Relaxed structures: AgSn2TeSe3

One point defect at a time was put into AgSn2TeSe3: Ag vacancy; Sn-on-Te antisite. The perfect cell has 28 atoms. Its lattice was held, and the atoms relaxed.

AgSn2TeSe3 (R-3m), relaxed in PBEsol:
{"group": "R-3m", "cell": {"a": 8.174, "c": 19.829}, "sites": [["Ag", "6c", 0, 0, 0.3968], ["Se", "18h", 0.0206, 0.5103, 0.7543], ["Sn", "3a", 0, 0, 0], ["Sn", "9d", 0, 0.5, 0.5], ["Te", "6c", 0, 0, 0.2561]]}

A neutral Ag vacancy in AgSn2TeSe3 (R-3m), 28-atom cell, relaxed in PBEsol:
27
Lattice="4.0869 -7.0787 0 4.0869 7.0787 0 -4.0869 -2.3596 13.2195" pbc="T T T"
Ag 4.087 -2.36 1.27
Te 4.087 2.36 1.612
Se 4.087 -4.878 1.756
Se 1.906 -1.101 1.756
Se 6.268 -1.101 1.756
Sn 2.074 -5.917 3.37
Sn 0 -2.324 3.37
Sn 2.013 1.162 3.37
Se 1.886 -3.63 4.931
Se 4.087 0.182 4.931
Se 2.201 3.448 4.931
Te 0 0 5.193
Ag 4.087 -2.36 5.294
Sn 0 -4.719 6.771
Te 4.087 -2.36 8.107
Se 1.971 -5.857 8.271
Se 0 -2.443 8.271
Se 2.115 1.221 8.271
Sn 2.01 -3.559 9.823
Sn 4.087 0.038 9.823
Sn 2.077 3.52 9.823
Se -2.167 -1.251 11.416
Se 2.167 -1.251 11.416
Se 0 2.503 11.416
Te 0 -4.719 11.656
Ag 0 0 12.06
Sn 4.087 -2.36 13.152

A neutral Sn-on-Te antisite in AgSn2TeSe3 (R-3m), 28-atom cell, relaxed in PBEsol:
28
Lattice="4.0869 -7.0787 0 4.0869 7.0787 0 -4.0869 -2.3596 13.2195" pbc="T T T"
Ag 4.087 -2.36 1.205
Se 4.087 -4.876 1.605
Se 1.907 -1.101 1.605
Se 6.266 -1.101 1.605
Te 4.087 2.36 1.725
Sn 2.125 -5.946 3.329
Sn 0 -2.265 3.329
Sn 1.961 1.132 3.329
Se 1.913 -3.615 4.915
Se 4.087 0.151 4.915
Se 2.174 3.464 4.915
Sn 0 0 5.128
Ag 4.087 -2.36 5.409
Sn 4.087 2.36 6.557
Ag 0 0 7.795
Te 4.087 -2.36 8.179
Se 1.911 -5.822 8.324
Se 0 -2.513 8.324
Se 2.176 1.256 8.324
Sn 0 -7.069 9.905
Sn -2.035 -3.544 9.905
Sn 2.035 -3.544 9.905
Se -2.156 -1.245 11.476
Se 2.156 -1.245 11.476
Se 0 2.489 11.476
Te 0 -4.719 11.662
Ag 0 0 12.204
Sn 4.087 -2.36 13.158

A neutral Sn-on-Te antisite in AgSn2TeSe3 (R-3m), 28-atom cell, relaxed in r2SCAN:
28
Lattice="4.1256 -7.1457 0 4.1256 7.1457 0 -4.1256 -2.3819 13.3425" pbc="T T T"
Ag 4.126 -2.382 1.223
Se 4.126 -4.942 1.626
Se 1.909 -1.102 1.626
Se 6.342 -1.102 1.626
Te 4.126 2.382 1.76
Sn 2.139 -5.999 3.37
Sn 0 -2.294 3.37
Sn 1.986 1.147 3.37
Se 1.911 -3.661 4.962
Se 4.126 0.175 4.962
Se 2.215 3.485 4.962
Sn 0 0 5.131
Ag 4.126 -2.382 5.433
Sn 4.126 2.382 6.628
Ag 0 0 7.81
Te 4.126 -2.382 8.267
Se 1.917 -5.871 8.411
Se 0 -2.55 8.411
Se 2.208 1.275 8.411
Sn 0 -7.138 9.997
Sn -2.056 -3.577 9.997
Sn 2.056 -3.577 9.997
Se -2.2 -1.27 11.585
Se 2.2 -1.27 11.585
Se 0 2.54 11.585
Te 0 -4.764 11.748
Ag 0 0 12.307
Sn 4.126 -2.382 13.303
